Relaxed structures from a DFT study of interstitial N in BAs (F-43m)

They can include metastable forms, forms that only their symmetry keeps from distorting, and reference structures, such as a clean host or a free molecule. Many lattices were held, and may come from another functional.

A supercell with the defect (32 As, 32 B and 1 N atoms, charge +1), relaxed in r2SCAN:
65
Lattice="0 9.573 0 -9.573 0 0 0 0 9.573" pbc="T T T"
B -0.056 0.018 0.078
B -7.198 2.449 0.078
B -7.162 7.125 0.078
B -4.731 9.555 0.078
As -8.394 1.214 1.236
As -3.555 1.205 1.222
As -5.975 3.625 1.222
As -1.202 3.595 1.189
As -8.385 5.948 1.222
As -3.585 5.978 1.189
As -5.966 8.359 1.236
As -1.232 8.369 1.222
B -7.18 0 2.393
B -2.394 0 2.397
B -4.772 2.409 2.388
B -0.019 2.412 2.406
B -7.18 4.787 2.397
B -2.394 4.787 2.394
B -4.768 7.161 2.406
B -0.015 7.165 2.388
As -5.972 1.208 3.557
As -1.231 1.205 3.572
As -8.384 3.624 3.572
As -3.586 3.594 3.598
As -5.976 5.949 3.572
As -1.201 5.98 3.598
As -8.388 8.365 3.557
As -3.556 8.369 3.572
B -4.742 0.007 4.708
B -7.173 2.438 4.708
B -7.187 7.135 4.707
B -0.045 9.566 4.708
B -2.405 2.395 4.798
B -4.786 4.776 4.798
B -0.002 4.798 4.798
B -2.383 7.179 4.798
As -8.449 1.269 5.795
As -5.911 8.304 5.795
As -3.602 1.179 5.981
As -6.002 3.579 5.981
As -1.196 3.589 5.989
As -8.358 5.995 5.981
As -3.591 5.984 5.989
As -1.185 8.395 5.981
B -7.18 0 6.648
B -2.394 0 7.18
B -4.84 2.34 7.177
B -9.557 2.377 7.171
B -7.18 4.787 7.18
B -2.394 4.787 7.176
B -9.52 7.233 7.177
B -4.803 7.196 7.171
N -7.18 0 8.028
As -1.188 1.187 8.37
As -8.367 3.582 8.37
As -3.607 3.574 8.382
As -5.993 5.992 8.37
As -1.18 6 8.382
As -3.599 8.386 8.37
As -5.935 1.245 8.63
As -8.425 8.328 8.63
B -2.385 2.39 9.567
B -9.57 4.778 9.567
B -4.79 4.795 9.567
B -2.402 7.184 9.567

A supercell with the defect (108 As, 108 B and 1 N atoms, charge +1), relaxed in r2SCAN:
217
Lattice="0 14.3596 0 -14.3596 0 0 0 0 14.3596" pbc="T T T"
B -7.178 2.387 0.007
B -9.58 4.788 0.007
B -14.352 9.572 0.007
B -2.394 11.974 0.007
B -0.057 0.017 0.092
B -11.983 2.451 0.094
B -11.949 11.91 0.092
B -9.516 14.343 0.094
As -3.592 1.197 1.194
As -5.982 3.594 1.195
As -1.199 3.591 1.199
As -13.164 5.984 1.194
As -8.373 5.984 1.194
As -3.592 5.985 1.194
As -10.769 8.375 1.194
As -5.982 8.375 1.194
As -1.201 8.375 1.194
As -13.169 10.73 1.249
As -8.375 10.768 1.199
As -3.592 10.766 1.194
As -5.983 13.162 1.194
As -1.236 13.157 1.249
As -13.177 1.21 1.253
As -8.336 1.203 1.25
As -10.764 3.63 1.25
As -10.756 13.149 1.253
B -11.966 0 2.422
B -2.417 0.007 2.417
B -9.564 2.402 2.416
B -4.786 2.396 2.389
B -0.015 2.408 2.42
B -11.973 4.811 2.418
B -7.177 4.789 2.391
B -2.396 4.79 2.39
B -9.571 7.181 2.389
B -4.787 7.18 2.392
B -0.002 7.179 2.389
B -11.96 9.549 2.417
B -7.177 9.57 2.39
B -2.396 9.571 2.391
B -9.558 11.952 2.42
B -4.788 11.964 2.389
B -0.008 11.958 2.416
B -7.155 14.353 2.418
As -10.765 1.201 3.603
As -5.971 1.198 3.597
As -1.211 1.202 3.603
As -13.169 3.603 3.603
As -8.368 3.599 3.599
As -3.594 3.594 3.586
As -10.768 5.996 3.597
As -5.982 5.984 3.59
As -1.201 5.987 3.587
As -13.165 8.363 3.596
As -8.373 8.372 3.586
As -3.592 8.375 3.59
As -10.765 10.755 3.603
As -5.98 10.765 3.587
As -1.206 10.76 3.599
As -13.168 13.158 3.603
As -8.363 13.157 3.603
As -3.603 13.161 3.596
B -9.564 -0.001 4.786
B -4.787 0 4.786
B -0.009 0.001 4.786
B -11.967 2.402 4.786
B -7.17 2.398 4.785
B -2.406 2.4 4.789
B -9.569 4.797 4.785
B -4.787 4.789 4.786
B -0.007 4.799 4.789
B -11.966 7.18 4.786
B -7.178 7.179 4.786
B -2.395 7.181 4.786
B -9.566 9.561 4.789
B -4.786 9.571 4.786
B -0.004 9.563 4.784
B -11.966 11.957 4.786
B -7.168 11.96 4.789
B -2.404 11.962 4.784
As -13.169 1.202 5.971
As -8.364 1.199 5.973
As -3.605 1.199 5.977
As -10.768 3.602 5.973
As -5.982 3.593 5.986
As -1.208 3.6 5.976
As -13.166 5.997 5.978
As -8.374 5.985 5.986
As -3.592 5.985 5.983
As -10.767 8.362 5.977
As -5.982 8.374 5.983
As -1.2 8.374 5.986
As -13.166 10.756 5.972
As -8.366 10.759 5.976
As -3.593 10.766 5.986
As -10.764 13.157 5.971
As -5.97 13.16 5.978
As -1.21 13.16 5.972
B -11.966 0 7.15
B -7.157 0.002 7.156
B -2.417 -0.001 7.155
B -9.562 2.404 7.155
B -4.79 2.396 7.184
B -0.01 2.403 7.158
B -11.965 4.809 7.156
B -7.179 4.788 7.181
B -2.398 4.791 7.182
B -9.57 7.176 7.184
B -4.787 7.18 7.18
B -0.003 7.183 7.184
B -11.968 9.55 7.155
B -7.175 9.569 7.182
B -2.395 9.572 7.181
B -9.563 11.957 7.158
B -4.783 11.964 7.184
B -0.011 11.955 7.154
As -10.762 1.205 8.325
As -1.235 1.204 8.327
As -13.17 3.626 8.328
As -10.763 10.731 8.327
As -13.173 13.153 8.324
As -8.34 13.156 8.328
As -5.985 1.195 8.378
As -8.378 3.589 8.373
As -3.595 3.594 8.379
As -10.772 5.982 8.378
As -5.984 5.983 8.378
As -1.201 5.987 8.379
As -13.162 8.377 8.378
As -8.373 8.372 8.379
As -3.591 8.376 8.378
As -5.98 10.765 8.379
As -1.196 10.77 8.373
As -3.59 13.164 8.378
B -9.527 0.006 9.477
B -11.961 2.44 9.477
B -11.972 11.918 9.473
B -0.049 14.354 9.473
B -4.787 0 9.575
B -7.19 2.391 9.575
B -2.397 2.393 9.568
B -9.576 4.776 9.575
B -4.791 4.787 9.575
B 0.001 4.79 9.568
B -11.966 7.18 9.575
B -7.179 7.176 9.575
B -2.394 7.184 9.575
B -14.357 9.583 9.574
B -9.574 9.57 9.568
B -4.782 9.572 9.575
B -7.177 11.967 9.568
B -2.384 11.969 9.574
As -13.24 1.267 10.569
As -10.7 13.086 10.57
As -8.391 1.173 10.761
As -3.59 1.198 10.77
As -10.793 3.576 10.761
As -5.989 3.585 10.77
As -1.195 3.587 10.767
As -13.165 5.983 10.77
As -8.382 5.977 10.77
As -3.59 5.983 10.77
As -10.769 8.376 10.77
As -5.984 8.376 10.77
As -1.192 8.382 10.77
As -13.14 10.782 10.758
As -8.379 10.772 10.767
As -3.585 10.775 10.77
As -5.984 13.161 10.77
As -1.184 13.186 10.759
B -11.971 14.356 11.429
B -2.389 0.002 11.965
B -9.634 2.332 11.962
B -14.342 2.375 11.956
B -4.788 2.393 11.966
B -11.969 4.782 11.965
B -7.196 4.771 11.964
B -2.392 4.785 11.964
B -9.574 7.178 11.966
B -4.786 7.18 11.964
B 0 7.181 11.966
B -11.964 9.577 11.965
B -7.181 9.574 11.964
B -2.376 9.591 11.964
B -14.298 12.029 11.957
B -9.592 11.984 11.956
B -4.785 11.967 11.966
B -7.184 14.357 11.965
N -11.962 0.005 12.812
As -5.986 1.195 13.161
As -1.188 1.186 13.163
As -13.153 3.579 13.163
As -8.404 3.562 13.174
As -3.589 3.588 13.161
As -10.771 5.98 13.161
As -5.99 5.976 13.164
As -1.196 5.981 13.161
As -13.162 8.378 13.161
As -8.378 8.377 13.161
As -3.583 8.383 13.164
As -10.78 10.779 13.163
As -5.985 10.771 13.161
As -1.168 10.798 13.174
As -8.388 13.173 13.163
As -3.588 13.164 13.161
As -10.719 1.247 13.426
As -13.21 13.116 13.42
B -4.787 0 14.357
B -2.387 2.393 14.356
B -4.785 4.787 14.357
B 0.001 4.78 14.356
B -11.966 7.18 14.357
B -7.18 7.181 14.357
B -2.393 7.179 14.357
B -9.574 9.579 14.356
B -4.788 9.574 14.357
B -7.187 11.967 14.356

A supercell with the defect (32 As, 32 B and 1 N atoms, charge +1), relaxed in HSE06 with r2SCAN's correction to the forces for the k-mesh:
65
Lattice="0 9.5368 0 -9.5368 0 0 0 0 9.5368" pbc="T T T"
B -0.055 0.02 0.075
B -7.172 2.44 0.075
B -7.134 7.098 0.075
B -4.713 9.518 0.075
As -8.364 1.209 1.231
As -3.543 1.199 1.217
As -5.954 3.61 1.216
As -1.2 3.581 1.183
As -8.355 5.925 1.216
As -3.573 5.954 1.183
As -5.945 8.326 1.231
As -1.229 8.336 1.216
B -7.153 0.001 2.381
B -2.384 0 2.385
B -4.754 2.4 2.375
B -0.019 2.404 2.394
B -7.153 4.769 2.385
B -2.384 4.769 2.382
B -4.749 7.134 2.394
B -0.015 7.139 2.375
As -5.951 1.202 3.543
As -8.358 8.332 3.543
As -1.229 1.199 3.557
As -8.355 3.61 3.557
As -3.575 3.578 3.583
As -5.954 5.925 3.557
As -1.198 5.956 3.583
As -3.544 8.335 3.557
B -4.723 0.008 4.687
B -7.145 2.43 4.687
B -7.161 7.107 4.687
B -0.046 9.53 4.687
B -2.396 2.386 4.777
B -4.767 4.758 4.777
B -0.001 4.78 4.777
B -2.373 7.152 4.777
As -8.423 1.267 5.77
As -5.887 8.267 5.77
As -3.59 1.172 5.958
As -5.981 3.563 5.958
As -1.194 3.574 5.965
As -8.329 5.971 5.958
As -3.579 5.96 5.965
As -1.183 8.362 5.958
B -7.152 0.001 6.614
B -2.384 0.001 7.15
B -4.823 2.33 7.148
B -9.522 2.37 7.141
B -7.153 4.769 7.15
B -2.384 4.769 7.147
B -9.482 7.209 7.149
B -4.784 7.169 7.141
N -7.153 0 7.994
As -1.186 1.182 8.338
As -8.338 3.567 8.338
As -3.596 3.558 8.348
As -5.972 5.967 8.338
As -1.177 5.976 8.348
As -3.586 8.352 8.338
As -5.916 1.238 8.596
As -8.393 8.297 8.596
B -2.376 2.382 9.527
B -9.533 4.761 9.527
B -4.772 4.777 9.527
B -2.392 7.157 9.527

A supercell with the defect (32 As, 32 B and 1 N atoms, charge +1), relaxed in PBEsol with r2SCAN's correction to the forces for the k-mesh:
65
Lattice="0 9.5552 0 -9.5552 0 0 0 0 9.5552" pbc="T T T"
B -0.054 0.032 0.064
B -7.196 2.446 0.066
B -7.155 7.106 0.083
B -4.718 9.545 0.082
As -8.381 1.213 1.231
As -3.543 1.204 1.227
As -5.965 3.613 1.212
As -1.203 3.589 1.188
As -8.374 5.93 1.226
As -3.581 5.968 1.182
As -5.959 8.345 1.231
As -1.228 8.351 1.211
B -7.168 0.002 2.384
B -2.378 0.001 2.391
B -4.763 2.405 2.381
B -0.019 2.409 2.4
B -7.166 4.766 2.39
B -2.391 4.78 2.386
B -4.759 7.149 2.396
B -0.017 7.153 2.379
As -5.964 1.205 3.549
As -8.376 8.35 3.548
As -1.223 1.201 3.571
As -8.371 3.609 3.57
As -3.582 3.587 3.59
As -5.964 5.929 3.556
As -1.202 5.968 3.59
As -3.545 8.35 3.56
B -4.729 0.01 4.687
B -7.158 2.427 4.707
B -7.178 7.112 4.681
B -0.038 9.548 4.708
B -2.4 2.39 4.786
B -4.776 4.768 4.787
B -0.002 4.788 4.785
B -2.378 7.166 4.787
As -8.431 1.262 5.814
As -5.897 8.272 5.755
As -3.598 1.175 5.967
As -5.991 3.572 5.97
As -1.198 3.583 5.975
As -8.345 5.982 5.965
As -3.588 5.973 5.978
As -1.186 8.378 5.97
B -7.15 9.531 6.638
B -4.801 7.187 7.149
B -2.392 0.002 7.162
B -4.83 2.338 7.161
B -9.546 2.381 7.161
B -7.168 4.78 7.162
B -2.39 4.78 7.159
B -9.502 7.221 7.159
N -7.05 9.442 8.018
As -1.197 1.191 8.353
As -8.361 3.583 8.353
As -3.603 3.569 8.365
As -5.989 5.984 8.351
As -1.182 5.991 8.364
As -3.602 8.375 8.351
As -5.917 1.255 8.615
As -8.42 8.305 8.612
B -2.384 2.39 9.548
B -4.785 4.791 9.542
B -0.001 4.774 9.548
B -2.402 7.175 9.54
